Relaxed structures: TiVGe

In TiVGe, every V atom was replaced by Zr or Hf. Each began in the structure of TiVGe, and the atoms and the lattice relaxed within its symmetry.

TiVGe (P4/nmm), relaxed in r2SCAN+rVV10 (VASP):
{"group": "P4/nmm", "origin": 2, "cell": {"a": 3.566, "c": 7.04}, "sites": [["Ge", "2c", 0.25, 0.25, 0.2644], ["Ti", "2c", 0.25, 0.25, 0.6378], ["V", "2a", 0.25, 0.75, 0]]}

TiVGe (P4/nmm), relaxed in MS0 (VASP):
{"group": "P4/nmm", "origin": 2, "cell": {"a": 3.554, "c": 7.037}, "sites": [["Ge", "2c", 0.25, 0.25, 0.2631], ["Ti", "2c", 0.25, 0.25, 0.6366], ["V", "2a", 0.25, 0.75, 0]]}

TiZrGe (P4/nmm), relaxed in r2SCAN+rVV10 (VASP):
{"group": "P4/nmm", "origin": 2, "cell": {"a": 3.859, "c": 7.403}, "sites": [["Ge", "2c", 0.25, 0.25, 0.2898], ["Ti", "2c", 0.25, 0.25, 0.6409], ["Zr", "2a", 0.25, 0.75, 0]]}

TiZrGe (P4/nmm), relaxed in MS0 (VASP):
{"group": "P4/nmm", "origin": 2, "cell": {"a": 3.845, "c": 7.414}, "sites": [["Ge", "2c", 0.25, 0.25, 0.2881], ["Ti", "2c", 0.25, 0.25, 0.6383], ["Zr", "2a", 0.25, 0.75, 0]]}

TiHfGe (P4/nmm), relaxed in PBEsol (our DFT code):
{"group": "P4/nmm", "origin": 2, "cell": {"a": 3.83, "c": 7.272}, "sites": [["Ge", "2c", 0.25, 0.25, 0.2878], ["Hf", "2a", 0.25, 0.75, 0], ["Ti", "2c", 0.25, 0.25, 0.6443]]}

TiHfGe (P4/nmm), relaxed in r2SCAN+rVV10 (VASP):
{"group": "P4/nmm", "origin": 2, "cell": {"a": 3.87, "c": 7.27}, "sites": [["Ge", "2c", 0.25, 0.25, 0.2877], ["Hf", "2a", 0.25, 0.75, 0], ["Ti", "2c", 0.25, 0.25, 0.6463]]}

TiHfGe (P4/nmm), relaxed in MS0 (VASP):
{"group": "P4/nmm", "origin": 2, "cell": {"a": 3.821, "c": 7.338}, "sites": [["Ge", "2c", 0.25, 0.25, 0.2828], ["Hf", "2a", 0.25, 0.75, 0], ["Ti", "2c", 0.25, 0.25, 0.6391]]}

TiZrGe (P4/nmm), held on the lattice of TiVGe, relaxed in r2SCAN (our DFT code):
{"group": "P4/nmm", "origin": 2, "cell": {"a": 3.57, "c": 7.04}, "sites": [["Ge", "2c", 0.25, 0.25, 0.2925], ["Ti", "2c", 0.25, 0.25, 0.6372], ["Zr", "2a", 0.25, 0.75, 0]]}

TiZrGe (P4/nmm), held on the lattice of TiVGe, relaxed in PBEsol (our DFT code):
{"group": "P4/nmm", "origin": 2, "cell": {"a": 3.541, "c": 7.001}, "sites": [["Ge", "2c", 0.25, 0.25, 0.2925], ["Ti", "2c", 0.25, 0.25, 0.6373], ["Zr", "2a", 0.25, 0.75, 0]]}

TiZrGe (P4/nmm), held on the lattice of TiVGe, relaxed in r2SCAN+rVV10 (VASP):
{"group": "P4/nmm", "origin": 2, "cell": {"a": 3.566, "c": 7.04}, "sites": [["Ge", "2c", 0.25, 0.25, 0.2928], ["Ti", "2c", 0.25, 0.25, 0.6374], ["Zr", "2a", 0.25, 0.75, 0]]}

TiZrGe (P4/nmm), held on the lattice of TiVGe, relaxed in MS0 (VASP):
{"group": "P4/nmm", "origin": 2, "cell": {"a": 3.554, "c": 7.038}, "sites": [["Ge", "2c", 0.25, 0.25, 0.291], ["Ti", "2c", 0.25, 0.25, 0.6353], ["Zr", "2a", 0.25, 0.75, 0]]}
